Relaxed structures: PtAu3

Films of PtAu3 with (010) faces were cut to different thicknesses. Each has the bulk's composition, and bare surfaces. Indices refer to the conventional cell of the ordered crystal (C2/m). On the cubic axes of the simpler crystal in which Pt and Au aren't told apart, (010) is of the type {110}. The in-plane lattice was held at the bulk's, and all atoms relaxed.

PtAu3 (C2/m), relaxed in PBEsol (Quantum ESPRESSO):
{"group": "C2/m", "cell": {"a": 9.443, "b": 2.847, "c": 4.953, "beta": 99.93}, "sites": [["Au", "2b", 0, 0.5, 0], ["Au", "4i", 0.2472, 0.5, 0.7469], ["Pt", "2c", 0, 0, 0.5]]}

The (010) surface of PtAu3 (C2/m), 4.3 Å film, relaxed in PBEsol (Quantum ESPRESSO):
12
Lattice="4.9524 -0.0014 0 -1.6263 9.3019 0 0 0 15.8481" pbc="T T F"
Au 0 0 6.524
Au 3.21 2.29 6.527
Au 0.116 7.011 6.527
Pt 1.663 4.65 6.654
Pt 2.476 -0.001 7.924
Au 0.759 2.304 7.924
Au -0.813 4.651 7.924
Au 2.567 6.997 7.924
Pt 1.663 4.65 9.194
Au 0 0 9.324
Au 3.21 2.29 9.322
Au 0.116 7.011 9.322

The (010) surface of PtAu3 (C2/m), 5.7 Å film, relaxed in PBEsol (Quantum ESPRESSO):
16
Lattice="4.9524 -0.0014 0 -1.6263 9.3019 0 0 0 17.2722" pbc="T T F"
Au 0 0 6.605
Au 3.256 2.277 6.571
Au 0.07 7.023 6.571
Pt 1.663 4.65 6.67
Au 0.816 2.328 7.816
Au -0.813 4.651 7.787
Au 2.511 6.972 7.816
Pt 2.476 -0.001 7.906
Pt 1.663 4.65 9.366
Au 0 0 9.486
Au 3.324 2.321 9.456
Au 0.002 6.979 9.456
Pt 2.476 -0.001 10.602
Au 0.883 2.373 10.702
Au -0.813 4.651 10.668
Au 2.443 6.928 10.702

The (010) surface of PtAu3 (C2/m), 7.1 Å film, relaxed in PBEsol (Quantum ESPRESSO):
20
Lattice="4.9524 -0.0014 0 -1.6263 9.3019 0 0 0 18.6962" pbc="T T F"
Au 0 0 6.522
Au 3.248 2.298 6.534
Au 0.078 7.003 6.534
Pt 1.663 4.65 6.733
Au 0.783 2.307 7.836
Au 2.543 6.994 7.836
Pt 2.476 -0.001 7.869
Au -0.813 4.651 7.875
Au 0 0 9.348
Au 3.237 2.279 9.348
Pt 1.663 4.65 9.348
Au 0.09 7.021 9.348
Pt 2.476 -0.001 10.827
Au -0.813 4.651 10.821
Au 0.783 2.307 10.86
Au 2.543 6.994 10.86
Pt 1.663 4.65 11.963
Au 0 0 12.175
Au 3.248 2.298 12.162
Au 0.078 7.003 12.162

The (010) surface of PtAu3 (C2/m), 8.5 Å film, relaxed in PBEsol (Quantum ESPRESSO):
24
Lattice="4.9524 -0.0014 0 -1.6263 9.3019 0 0 0 20.1203" pbc="T T F"
Au 3.249 2.273 6.536
Au 0.077 7.027 6.536
Au 0 0 6.561
Pt 1.663 4.65 6.682
Au 0.803 2.322 7.823
Au -0.813 4.651 7.815
Au 2.523 6.978 7.823
Pt 2.476 -0.001 7.95
Pt 1.663 4.65 9.347
Au 0 0 9.395
Au 3.29 2.304 9.368
Au 0.036 6.997 9.368
Au -0.813 4.651 10.725
Pt 2.476 -0.001 10.773
Au 0.849 2.346 10.752
Au 2.477 6.955 10.752
Pt 1.663 4.65 12.17
Au 0 0 12.306
Au 3.336 2.327 12.297
Au -0.01 6.973 12.297
Pt 2.476 -0.001 13.439
Au 0.89 2.376 13.584
Au -0.813 4.651 13.559
Au 2.436 6.924 13.584
